Relaxed structures: NbCr2Se6

One point defect at a time was put into NbCr2Se6: Cr vacancy; Se vacancy (next to 3 Cr); B interstitial. The perfect cell has 27 atoms. Its lattice was held, and the atoms relaxed.

NbCr2Se6 (C2/m), spin-polarized, relaxed in rVV10:
{"group": "C2/m", "cell": {"a": 13.493, "b": 3.574, "c": 8.473, "beta": 106.8}, "sites": [["Cr", "4i", 0.161, 0.5, 0.3228], ["Nb", "2a", 0, 0, 0], ["Se", "4i", 0.0327, 0.5, 0.7915], ["Se", "4i", 0.1464, 0, 0.5242], ["Se", "4i", 0.199, 0, 0.1366]]}

A neutral Cr vacancy in NbCr2Se6 (C2/m), 27-atom cell, spin-polarized, relaxed in r2SCAN+rVV10:
26
Lattice="-2.478 0 8.0509 -6.6986 -5.312 -0.0198 6.6986 -5.312 0.0198" pbc="T T T"
Nb 6.646 -5.312 0.176
Se -4.396 -5.312 1.007
Se 2.24 -7.04 1.076
Se 2.24 -3.584 1.076
Se -0.95 -5.312 1.641
Se -0.954 -8.858 1.724
Se -0.954 -1.766 1.724
Cr 1.425 -8.771 2.501
Cr 1.425 -1.853 2.501
Cr 1.339 -5.312 2.64
Se -3.158 -7.122 3.723
Se -3.158 -3.502 3.723
Se 3.532 -5.312 3.879
Se 0.586 -7.155 4.2
Se 0.586 -3.469 4.2
Se -4.504 -5.312 4.547
Cr 2.74 -7.086 5.45
Cr 2.74 -3.538 5.45
Se -1.646 -8.867 6.422
Se -1.644 -5.312 6.442
Se -1.646 -1.757 6.422
Se -4.906 -7.134 6.997
Se 1.882 -5.312 6.953
Se -4.906 -3.49 6.997
Nb -2.661 -7.07 7.928
Nb -2.661 -3.554 7.928

A neutral Cr vacancy in NbCr2Se6 (C2/m), 27-atom cell, spin-polarized, relaxed in rVV10:
26
Lattice="-2.4843 0 8.1009 -6.7466 -5.3617 -0.0294 6.7466 -5.3617 0.0294" pbc="T T T"
Nb -6.777 -5.362 0.106
Se -4.402 -5.362 1.005
Se 2.301 -7.105 1.076
Se 2.301 -3.618 1.076
Se -0.976 -5.362 1.68
Se -0.964 -8.951 1.765
Se -0.964 -1.772 1.765
Cr 1.437 -8.838 2.49
Cr 1.437 -1.885 2.49
Cr 1.345 -5.362 2.627
Se -3.195 -7.203 3.76
Se -3.195 -3.52 3.76
Se 3.555 -5.362 3.905
Se 0.602 -7.213 4.226
Se 0.602 -3.51 4.226
Se -4.655 -5.362 4.557
Cr 2.776 -7.143 5.528
Cr 2.776 -3.581 5.528
Se -1.624 -8.946 6.423
Se -1.624 -1.777 6.423
Se -1.638 -5.362 6.461
Se -4.936 -7.209 7.038
Se 1.87 -5.362 7.012
Se -4.936 -3.515 7.038
Nb -2.646 -7.142 8.001
Nb -2.646 -3.582 8.001

A neutral Se vacancy (next to 3 Cr) in NbCr2Se6 (C2/m), 27-atom cell, spin-polarized, relaxed in r2SCAN+rVV10:
26
Lattice="-2.478 0 8.0509 -6.6986 -5.312 -0.0198 6.6986 -5.312 0.0198" pbc="T T T"
Se 2.309 -7.029 1.065
Se 2.309 -3.595 1.065
Se -4.494 -5.312 1.204
Se -0.861 -8.859 1.691
Se -0.924 -5.312 1.664
Se -0.861 -1.766 1.691
Cr 1.48 -8.672 2.557
Cr 1.48 -1.952 2.557
Cr 1.403 -5.312 2.656
Se -3.152 -7.075 3.847
Se -3.152 -3.549 3.847
Se 3.587 -5.312 3.861
Se 0.638 -7.095 4.253
Se 0.638 -3.529 4.253
Cr -3.88 -8.865 5.415
Cr -3.88 -1.759 5.415
Cr -3.672 -5.312 5.46
Se -1.551 -8.845 6.4
Se -1.551 -1.779 6.4
Se -1.5 -5.312 6.456
Se -4.819 -7.01 6.894
Se -4.819 -3.614 6.894
Se 1.86 -5.312 7.005
Nb 4.162 -5.312 7.95
Nb -2.594 -7.109 8.038
Nb -2.594 -3.515 8.038

A neutral Se vacancy (next to 3 Cr) in NbCr2Se6 (C2/m), 27-atom cell, spin-polarized, relaxed in rVV10:
26
Lattice="-2.4843 0 8.1009 -6.7466 -5.3617 -0.0294 6.7466 -5.3617 0.0294" pbc="T T T"
Se 2.354 -7.084 1.06
Se 2.354 -3.639 1.06
Se -4.524 -5.362 1.225
Se -0.866 -8.957 1.738
Se -0.933 -5.362 1.681
Se -0.866 -1.767 1.738
Cr 1.5 -8.721 2.545
Cr 1.5 -2.002 2.545
Cr 1.407 -5.362 2.664
Se -3.188 -7.134 3.875
Se 3.615 -5.362 3.9
Se -3.188 -3.59 3.875
Se 0.653 -7.164 4.287
Se 0.653 -3.559 4.287
Cr -3.891 -8.944 5.473
Cr -3.679 -5.362 5.526
Cr -3.891 -1.779 5.473
Se -1.525 -8.933 6.404
Se -1.525 -1.791 6.404
Se -1.492 -5.362 6.477
Se -4.874 -7.068 6.937
Se -4.874 -3.655 6.937
Se 1.854 -5.362 7.058
Nb 4.191 -5.362 7.986
Nb -2.605 -7.209 8.08
Nb -2.605 -3.515 8.08

A neutral B interstitial in NbCr2Se6 (C2/m), 27-atom cell, spin-polarized, relaxed in r2SCAN+rVV10:
28
Lattice="-2.478 0 8.0509 -6.6986 -5.312 -0.0198 6.6986 -5.312 0.0198" pbc="T T T"
Nb 0.082 -6.75 0.076
Nb 0.082 -0.459 0.076
Se 2.292 -7.149 1.086
Se -4.407 -5.372 1.066
Se 2.22 -3.605 1.133
Se -0.962 -8.917 1.549
Se -1.031 -5.3 1.712
Se -1.031 -1.91 1.712
Cr 1.331 -5.389 2.641
Cr -5.347 -3.605 2.634
Cr 1.331 -1.82 2.641
Se -3.145 -7.117 3.733
Se 3.553 -5.404 3.753
Se -3.194 -3.605 3.825
Se 0.516 -3.605 4.142
Se 0.597 -7.156 4.244
Se -6.102 -5.365 4.224
Cr 2.729 -3.605 5.151
Cr -3.888 -5.397 5.361
Cr -3.888 -1.813 5.361
Se -1.528 -5.32 6.307
Se -1.528 -1.889 6.307
Se -1.817 -8.917 6.507
Se -4.845 -3.605 6.899
Se -4.795 -7.22 6.962
Se 1.904 -5.302 6.982
B -3.6 -8.917 7.53
Nb -2.549 -3.605 7.992

A neutral B interstitial in NbCr2Se6 (C2/m), 27-atom cell, spin-polarized, relaxed in rVV10:
28
Lattice="-2.4843 0 8.1009 -6.7466 -5.3617 -0.0294 6.7466 -5.3617 0.0294" pbc="T T T"
Nb 0.063 -6.8 0.062
Nb 0.063 -0.477 0.062
Se 2.318 -7.217 1.085
Se -4.429 -5.421 1.055
Se 2.252 -3.638 1.146
Se -0.972 -9 1.571
Se -1.056 -5.35 1.749
Se -1.056 -1.926 1.749
Cr 1.338 -5.444 2.636
Cr -5.379 -3.638 2.638
Cr 1.338 -1.833 2.636
Se -3.164 -7.178 3.759
Se 3.582 -5.461 3.788
Se -3.206 -3.638 3.855
Se 0.522 -3.638 4.165
Se 0.615 -7.222 4.283
Se -6.132 -5.416 4.254
Cr 2.749 -3.638 5.193
Cr -3.894 -5.443 5.426
Cr -3.894 -1.833 5.426
Se -1.504 -5.363 6.322
Se -1.504 -1.913 6.322
Se -1.801 -9 6.522
Se -4.838 -7.282 7.003
Se 1.908 -5.356 7.032
Se -4.9 -3.638 6.952
B -3.576 -9 7.572
Nb -2.569 -3.638 8.034
